Relaxed structures: YFe2

In YFe2, the spins of the Fe atoms were started parallel, alternating in sign from one plane of Fe to the next, or absent. The atoms, the lattice and the sizes of the moments relaxed in each state.

YFe2 (P63/mmc), spins ferromagnetic, relaxed in PBEsol (GPAW):
{"group": "P6_3/mmc", "cell": {"a": 5.06, "c": 8.217}, "sites": [["Fe", "2a", 0, 0, 0], ["Fe", "6h", 0.1647, 0.3293, 0.75], ["Y", "4f", "1/3", "2/3", 0.0619]]}

YFe2 (P63/mmc), no spin, relaxed in PBEsol (GPAW):
{"group": "P6_3/mmc", "cell": {"a": 4.924, "c": 8.316}, "sites": [["Fe", "2a", 0, 0, 0], ["Fe", "6h", 0.1673, 0.3345, 0.75], ["Y", "4f", "1/3", "2/3", 0.0649]]}
